Relaxed structures: SnSi5C6

One point defect at a time was put into SnSi5C6: Si-on-C antisite (site 3 of 3); C-on-Si antisite (site 1 of 3); C interstitial. The perfect cell has 36 atoms. Its lattice was held, and the atoms relaxed.

SnSi5C6 (C2), relaxed in PBEsol (VASP):
{"group": "C2", "cell": {"a": 9.972, "b": 4.471, "c": 6.314, "beta": 108.33}, "sites": [["C", "4c", 0.0027, 0.0251, 0.7718], ["C", "4c", 0.1668, 0.505, 0.0817], ["C", "4c", 0.1825, 0.47, 0.5922], ["Si", "2a", 0, 0.7565, 0], ["Si", "4c", 0.1665, 0.2473, 0.3276], ["Si", "4c", 0.1703, 0.2505, 0.8408], ["Sn", "2b", 0, 0.7477, 0.5]]}

A neutral Si-on-C antisite (site 3 of 3) in SnSi5C6 (C2), 36-atom cell, relaxed in r2SCAN (VASP):
36
Lattice="2.996 -2.2356 5.9976 -1.9901 4.4713 5.994 -4.9861 -6.7069 -0.0036" pbc="T T T"
C -3.355 -4.582 0.509
Si -1.998 -3.359 1.019
C -0.6 0.11 1.619
Si -4.167 -5.452 1.984
C -2.493 -2.217 2.471
Si -1.007 -1.097 2.999
C -4.529 -4.405 3.499
C 0.47 -2.253 3.518
Si -3 -3.344 3.89
Si -3.079 -7.955 4.146
C -1.463 -4.298 4.387
C -1.467 0.09 4.362
Si 0.002 1.067 4.94
Si 0.003 -3.355 5.004
Si -4.971 -1.136 4.953
C -3.602 -2.374 5.349
C 1.321 -0.149 5.524
Sn -1.985 -5.618 5.931
Sn -2.012 -1.128 5.998
Sn -1.963 3.314 6.043
C -0.339 2.039 6.503
C -0.385 -2.356 6.565
Si -3.92 -3.504 6.819
Si 0.93 -1.126 7.074
C -2.467 -4.412 7.597
C -2.451 0.185 7.593
Si -0.971 -3.357 8.031
Si -0.934 1.146 8.037
Si -4.463 -2.207 8.493
C 0.494 0.032 8.541
Si -3.006 -5.537 9.01
Si -2.776 -0.931 9.043
C -1.412 -2.213 9.501
Si 0.022 -1.114 9.976
C -3.463 -4.393 10.417
C -0.625 -0.125 11.444

A neutral Si-on-C antisite (site 3 of 3) in SnSi5C6 (C2), 36-atom cell, relaxed in PBEsol (VASP):
36
Lattice="2.9959 -2.2355 5.9963 -1.99 4.4711 5.9927 -4.9859 -6.7066 -0.0036" pbc="T T T"
C -3.355 -4.583 0.508
Si -1.999 -3.358 1.019
C -0.601 0.107 1.618
Si -4.173 -5.448 1.982
C -2.492 -2.216 2.467
Si -1.007 -1.102 2.998
C -4.531 -4.403 3.501
C 0.466 -2.254 3.516
Si -3 -3.345 3.885
Si -3.081 -7.958 4.15
C -1.465 -4.297 4.388
C -1.466 0.087 4.361
Si 0.005 1.068 4.935
Si 0.004 -3.352 5.004
Si -4.971 -1.135 4.951
C -3.601 -2.372 5.345
C 1.321 -0.147 5.526
Sn -1.985 -5.619 5.927
Sn -2.014 -1.128 5.996
Sn -1.962 3.312 6.043
C -0.339 2.038 6.5
C -0.388 -2.353 6.564
Si -3.916 -3.505 6.812
Si 0.927 -1.124 7.077
C -2.466 -4.415 7.594
C -2.45 0.186 7.588
Si -0.972 -3.357 8.031
Si -0.932 1.148 8.036
Si -4.46 -2.205 8.491
C 0.495 0.033 8.543
Si -3.008 -5.537 9.009
Si -2.766 -0.928 9.044
C -1.412 -2.214 9.501
Si 0.024 -1.115 9.975
C -3.465 -4.393 10.418
C -0.625 -0.124 11.442

A neutral C-on-Si antisite (site 1 of 3) in SnSi5C6 (C2), 36-atom cell, relaxed in r2SCAN (VASP):
36
Lattice="2.996 -2.2356 5.9976 -1.9901 4.4713 5.994 -4.9861 -6.7069 -0.0036" pbc="T T T"
C -3.352 -4.612 0.545
Si -2.013 -3.394 1.073
C -0.491 0.111 1.648
Si -3.93 -5.573 2.054
C -2.517 -2.191 2.516
Si -0.997 -1.084 3.014
C -4.485 -4.449 3.486
C 0.53 -2.198 3.487
Si -2.974 -7.784 3.948
Si -2.988 -3.38 3.92
C -1.416 -4.483 4.203
C -1.511 0.108 4.387
Si 0.027 -3.403 4.933
Si -4.987 -1.11 4.929
Si -0.002 1.108 4.974
C -3.632 -6.838 5.442
C -3.613 -2.38 5.412
Sn -1.972 -5.595 5.939
Sn -2.009 -1.126 6.045
Sn -1.989 3.348 5.997
C -0.356 -2.39 6.52
C -0.372 2.097 6.578
Si -3.977 -3.341 7.037
Si 1.001 -1.14 7.024
C -2.499 -4.366 7.592
C -2.56 -0.012 7.784
Si -1.005 -3.319 8.026
Si -0.991 1.089 8.072
C -4.356 -2.1 8.544
C 0.499 0.014 8.505
Si -2.983 -5.56 8.975
C -2.984 -1.034 8.989
C -1.612 -2.102 9.427
Si -0.052 -1.109 9.944
C -3.463 -4.362 10.349
C -0.617 -0.158 11.466

A neutral C-on-Si antisite (site 1 of 3) in SnSi5C6 (C2), 36-atom cell, relaxed in PBEsol (VASP):
36
Lattice="2.9959 -2.2355 5.9963 -1.99 4.4711 5.9927 -4.9859 -6.7066 -0.0036" pbc="T T T"
C -3.352 -4.612 0.543
Si -2.011 -3.395 1.078
C -0.485 0.11 1.649
Si -3.922 -5.574 2.057
C -2.517 -2.187 2.518
Si -0.997 -1.087 3.015
C -4.486 -4.448 3.486
C 0.53 -2.195 3.486
Si -2.971 -7.779 3.943
Si -2.983 -3.384 3.919
C -1.411 -4.498 4.189
C -1.516 0.108 4.387
Si 0.025 -3.405 4.929
Si -4.986 -1.106 4.922
Si -0.004 1.112 4.973
C -3.632 -6.836 5.441
C -3.611 -2.379 5.409
Sn -1.971 -5.594 5.936
Sn -2.009 -1.124 6.046
Sn -1.99 3.348 5.995
C -0.357 -2.391 6.516
C -0.373 2.099 6.58
Si -3.977 -3.335 7.039
Si 1.002 -1.14 7.023
C -2.499 -4.368 7.588
C -2.565 -0.027 7.796
Si -1.008 -3.314 8.027
Si -0.996 1.086 8.071
C 0.5 0.013 8.502
C -4.328 -2.082 8.551
Si -2.984 -5.564 8.972
C -2.984 -1.05 8.987
C -1.639 -2.084 9.415
Si -0.06 -1.11 9.939
C -3.463 -4.364 10.346
C -0.616 -0.159 11.468

A neutral C interstitial in SnSi5C6 (C2), 36-atom cell, spin-polarized, relaxed in r2SCAN (VASP):
37
Lattice="2.996 -2.2356 5.9976 -1.9901 4.4713 5.994 -4.9861 -6.7069 -0.0036" pbc="T T T"
C -3.345 -4.611 0.501
Si -2.009 -3.384 1.027
C -0.49 0.084 1.609
Si -3.929 -5.588 1.966
C -2.501 -2.259 2.492
Si -1.005 -1.173 2.95
C -4.451 -4.463 3.357
C 0.478 -2.217 3.63
Si -2.992 -7.803 3.95
Si -3.02 -3.371 3.957
C -1.515 -0.005 4.26
C -1.482 -4.33 4.399
Si 0.025 0.949 4.654
Si -4.965 -1.133 4.946
Si -0.028 -3.361 5.041
C -3.62 -6.85 5.432
C -3.632 -2.381 5.467
C -0.605 1.973 5.898
Sn -2.115 3.403 5.881
Sn -2.007 -5.588 5.997
Sn -1.962 -1.105 6.001
C -0.35 -2.36 6.603
Si 0.99 -1.125 7.044
Si -3.873 -3.225 7.175
C -0.265 2.333 7.173
C -2.45 -4.345 7.638
C -2.479 0.141 7.643
Si -0.94 -3.353 8.065
Si -0.986 1.104 8.266
C 0.515 -0.003 8.542
C -4.439 -2.106 8.574
Si -2.968 -5.561 8.972
Si -2.961 -1.038 9.041
C -1.478 -2.216 9.488
Si -0.009 -1.155 9.954
C -3.454 -4.33 10.304
C -0.687 -0.163 11.432

A neutral C interstitial in SnSi5C6 (C2), 36-atom cell, spin-polarized, relaxed in PBEsol (VASP) (doubtful):
37
Lattice="2.9959 -2.2355 5.9963 -1.99 4.4711 5.9927 -4.9859 -6.7066 -0.0036" pbc="T T T"
C -3.348 -4.608 0.5
Si -2.016 -3.383 1.029
C -0.509 0.112 1.623
Si -3.928 -5.585 1.97
C -2.517 -2.259 2.483
Si -1.017 -1.179 2.936
C -4.448 -4.451 3.364
C 0.474 -2.211 3.628
Si -2.974 -7.833 3.947
Si -3.01 -3.363 3.96
C -1.526 -0.002 4.232
C -1.469 -4.327 4.409
Si 0.047 0.91 4.604
Si -4.954 -1.127 4.945
Si -0.013 -3.351 5.048
C -3.599 -6.872 5.417
C -3.614 -2.363 5.459
Sn -2.061 3.387 5.942
Sn -2.011 -5.588 5.996
Sn -1.949 -1.075 5.995
C -0.555 1.744 5.992
C -0.358 -2.35 6.602
Si 0.981 -1.109 7.036
C -0.358 2.436 7.125
Si -3.878 -3.186 7.154
C -2.485 -4.343 7.628
C -2.498 0.139 7.647
Si -0.959 -3.346 8.06
Si -1.014 1.121 8.241
C 0.5 0.033 8.512
C -4.437 -2.113 8.585
Si -2.973 -5.568 8.97
Si -2.961 -1.04 9.048
C -1.482 -2.207 9.488
Si -0.007 -1.133 9.938
C -3.427 -4.371 10.333
C -0.646 -0.154 11.442
